Relaxed structures: ZrRh

Superlattices of ZrRh and ZrCu were built with (001) interfaces. Each has n planes of Rh and then n of Cu, and n was varied. Each stands free: its atoms and lattice relaxed, so the two kinds of layer share one in-plane lattice. The two pure crystals are given unstrained, in the same structure.

ZrRh (Cmmm), relaxed in PBEsol (GPAW):
{"group": "Cmmm", "cell": {"a": 6.476, "b": 6.859, "c": 3.102}, "sites": [["Rh", "4j", 0, 0.2737, 0.5], ["Zr", "4g", 0.2387, 0, 0]]}

ZrRh (Cmmm), relaxed in BEEF-vdW (VASP):
{"group": "Cmmm", "cell": {"a": 6.635, "b": 6.847, "c": 3.177}, "sites": [["Rh", "4j", 0, 0.2679, 0.5], ["Zr", "4g", 0.2419, 0, 0]]}

Zr2CuRh (started in Cmmm), 1 + 1 superlattice, relaxed in BEEF-vdW (VASP):
{"group": "P4/mmm", "cell": {"a": 3.324, "c": 6.472}, "sites": [["Cu", "1a", 0, 0, 0], ["Rh", "1b", 0, 0, 0.5], ["Zr", "2h", 0.5, 0.5, 0.2492]]}

Zr2CuRh (Cmmm), 2 + 2 superlattice, spin-polarized, relaxed in PBEsol (GPAW):
{"group": "Cmmm", "cell": {"a": 6.588, "b": 6.631, "c": 12.461}, "sites": [["Cu", "8o", 0.2291, 0.5, 0.1231], ["Rh", "8o", 0.2413, 0.5, 0.3737], ["Zr", "4i", 0, 0.2401, 0], ["Zr", "4j", 0, 0.2453, 0.5], ["Zr", "8n", 0, 0.2428, 0.2489]]}

ZrCu (Cmmm), relaxed in PBEsol (GPAW):
{"group": "Cmmm", "cell": {"a": 6.501, "b": 6.886, "c": 2.97}, "sites": [["Cu", "4h", 0.2081, 0.5, 0.5], ["Zr", "4i", 0, 0.2274, 0]]}

ZrCu (Cmmm), relaxed in BEEF-vdW (VASP) (doubtful: it relaxed to a cell whose proportions differ from the given one's by over 8%):
{"group": "Cmmm", "cell": {"a": 6.565, "b": 6.646, "c": 3.244}, "sites": [["Cu", "4h", 0.2292, 0.5, 0.5], ["Zr", "4i", 0, 0.2411, 0]]}
